Monoclinic Cd3HgS2Te2 from first principles

The starting structure is that of CdS (F-43m), with 1/2 of the S replaced by Te and 1/4 of the Cd replaced by Hg in one ordered arrangement.

Method
The geometry is from HSE06 (VASP, 450 eV cutoff) under symmetry constraints. Values from r2SCAN (VASP) and the machine-learned potential MACE-MPA-0 follow a separate relaxation.

Computing times, on virtual CPUs of a shared Intel Xeon server
Method | k-points | One run
HSE06 (VASP) | 2×4×2 | 8 min on 8 CPUs
r2SCAN (VASP) | 5×8×5 | 3.7 min on 6 CPUs
rSCAN (VASP) | 5×8×5 | 9.2 min on 2 CPUs
LMBJ (VASP) | 5×8×5 | 3.7 min on 2 CPUs
PBE0 (VASP) | 3×5×3 | 4.5 min on 16 CPUs
MACE-MPA-0 | n/a | under 1 s on 1 CPU
One run is the wall time to compute the 8-atom cell from scratch, at fixed geometry with those k-points, plus any analysis of its bands, orbitals and charges, which differs between methods. Semilocal runs correct the energies, forces and stresses of HSE06 (VASP) for a coarse k-mesh, and a single run's time leaves them out.

Spin-orbit coupling is left out of the properties listed below, though the crystal holds Hg and Te. The formation energy's elemental references include the S8 molecule. The HSE06 k-mesh is coarse, which can put its gap about 0.05 eV off.

Structure
data_Cd3HgS2Te2
_symmetry_space_group_name_H-M 'Pm'
_symmetry_Int_Tables_number 6
_cell_length_a 7.618
_cell_length_b 4.405
_cell_length_c 7.648
_cell_angle_alpha 90
_cell_angle_beta 109.38
_cell_angle_gamma 90
loop_
_atom_site_label
_atom_site_fract_x
_atom_site_fract_y
_atom_site_fract_z
S1 0.6262 0.5 0.378
S2 0.127 0 0.3806
Cd1 0.0101 0 0.0291
Cd2 0.9917 0.5 0.4768
Cd3 0.4931 0 0.4752
Te1 0.6248 0 0.8688
Te2 0.1207 0.5 0.8701
Hg1 0.5064 0.5 0.0214

Properties
Band gap (eV): HSE06 gives 0.62, r2SCAN gives 0.17
Formation energy (eV/atom): HSE06 gives −0.521, r2SCAN gives −0.518, MACE-MPA-0 gives −0.432
Volume per atom (Å³): HSE06 gives 30.26, r2SCAN gives 30.23, MACE-MPA-0 gives 31.44
Bulk modulus (GPa): MACE-MPA-0 gives 40

In HSE06 the valence edge is mainly Te p; the conduction edge is mainly Cd s and S s. PBE0 typically makes a semiconductor's gap 0.5 eV too wide. The hybrid PBE0 in the program VASP disagrees on the band gap, giving 1.21 eV. LMBJ in the program VASP disagrees on the band gap, giving 0.95 eV.

Stability
At 0 K, MACE-MPA-0 finds no imaginary vibration in a supercell of 16 atoms.